Relaxed structures: BaTi2AlO6

One point defect at a time was put into BaTi2AlO6: Ti vacancy (6-fold site); F interstitial. The perfect cell has 30 atoms. Its lattice was held, and the atoms relaxed.

A neutral Ti vacancy (6-fold site) in BaTi2AlO6 (Cm), 30-atom cell, spin-polarized, relaxed in r2SCAN (doubtful: the cell, or its vacuum, may be too small for this result):
29
Lattice="0 5.6189 0 -6.107 0 -4.3138 -1.5764 -2.8094 8.6314" pbc="T T T"
Ti -4.777 0 -3.03
Al -3.178 2.809 -1.989
O -4.174 1.224 -1.551
O -4.174 4.395 -1.551
Ba -6.397 2.809 -0.979
O -2.242 2.809 -0.286
O -6.66 0 -0.11
Ti -4.598 0 0.059
O -2.924 0 0.553
O -0.249 1.163 1.089
O -0.249 4.456 1.089
O -4.84 1.6 1.28
O -4.84 4.018 1.28
Ti -3.159 2.809 1.367
Al -1.594 0 1.75
Al -6.101 2.809 2.192
O -2.396 1.502 2.44
O -2.396 4.117 2.44
O -7.123 -1.151 2.849
O -7.123 1.151 2.849
Ba -4.332 0 3.344
O -5.5 2.809 4.03
Ti -7.521 0 4.369
O -5.965 0 5.184
O -1.327 2.809 5.38
O -3.366 -0.977 5.649
O -3.366 0.977 5.649
Ti -1.639 0 5.708
Ba -3.066 2.809 7.21

A neutral Ti vacancy (6-fold site) in BaTi2AlO6 (Cm), 30-atom cell, spin-polarized, relaxed in PBEsol (doubtful: the cell, or its vacuum, may be too small for this result):
29
Lattice="0 5.6262 0 -6.0404 0 -4.2927 -1.5679 -2.8131 8.6014" pbc="T T T"
Ti -4.714 0 -3.012
Al -3.123 2.813 -1.985
O -4.111 1.222 -1.535
O -4.111 4.404 -1.535
Ba -6.318 2.813 -0.974
O -2.174 2.813 -0.271
O -6.623 0 -0.186
Ti -4.548 0 0.057
O -2.888 0 0.587
O -0.24 1.166 1.097
O -0.24 4.46 1.097
O -4.807 1.6 1.266
O -4.807 4.026 1.266
Ti -3.13 2.813 1.368
Al -1.556 0 1.817
Al -6.052 2.813 2.19
O -2.391 1.518 2.455
O -2.391 4.108 2.455
O -7.054 -1.15 2.837
O -7.054 1.15 2.837
Ba -4.311 0 3.327
O -5.441 2.813 4.015
Ti -7.476 0 4.354
O -5.911 0 5.172
O -1.356 2.813 5.349
O -3.318 -0.991 5.619
O -3.318 0.991 5.619
Ti -1.632 0 5.664
Ba -3.044 2.813 7.208

A neutral F interstitial in BaTi2AlO6 (Cm), 30-atom cell, spin-polarized, relaxed in r2SCAN:
31
Lattice="0 5.6189 0 -6.107 0 -4.3138 -1.5764 -2.8094 8.6314" pbc="T T T"
Ti -4.743 0 -3.053
Al -3.095 2.809 -2.114
O -4.056 1.211 -1.497
O -4.056 4.408 -1.497
Ba -6.088 2.809 -1.078
O -2.142 2.809 -0.378
Ti -4.529 0 0.086
O -2.906 0 0.881
O -0.35 1.217 1.183
O -4.696 1.714 1.177
O -4.696 3.905 1.177
O -0.35 4.402 1.183
Ti -3.151 2.809 1.288
F -5.989 0 1.379
Al -1.523 0 2.097
Al -6.162 2.809 2.265
O -2.565 1.631 2.785
O -2.565 3.988 2.785
O -7.172 -1.288 2.925
O -7.172 1.288 2.925
Ba -4.506 0 3.291
O -0.714 0 3.688
O -5.178 2.809 3.958
Ti -7.588 0 4.343
Ti -3.013 2.809 4.367
O -6.008 0 5.213
O -1.389 2.809 5.223
O -3.423 -1.201 5.5
Ti -1.742 0 5.529
O -3.423 1.201 5.5
Ba -3.099 2.809 7.539

A neutral F interstitial in BaTi2AlO6 (Cm), 30-atom cell, spin-polarized, relaxed in PBEsol:
31
Lattice="0 5.6262 0 -6.0404 0 -4.2927 -1.5679 -2.8131 8.6014" pbc="T T T"
Ti -4.706 0 -3.008
Al -3.044 2.813 -2.119
O -4.019 1.202 -1.515
O -4.019 4.424 -1.515
Ba -6.026 2.813 -1.08
O -2.089 2.813 -0.384
Ti -4.524 0 0.099
O -2.879 0 0.871
O -0.307 1.192 1.191
O -4.664 1.715 1.183
O -4.664 3.912 1.183
O -0.307 4.434 1.191
Ti -3.108 2.813 1.275
F -5.934 0 1.421
Al -1.523 0 2.105
Al -6.076 2.813 2.226
O -2.527 1.638 2.766
O -2.527 3.988 2.766
O -7.139 -1.272 2.898
O -7.139 1.272 2.898
Ba -4.435 0 3.286
O -0.739 0 3.724
O -5.168 2.813 3.979
Ti -7.533 0 4.316
Ti -2.986 2.813 4.342
O -5.941 0 5.183
O -1.363 2.813 5.203
O -3.364 -1.185 5.489
O -3.364 1.185 5.489
Ti -1.743 0 5.561
Ba -3.087 2.813 7.503
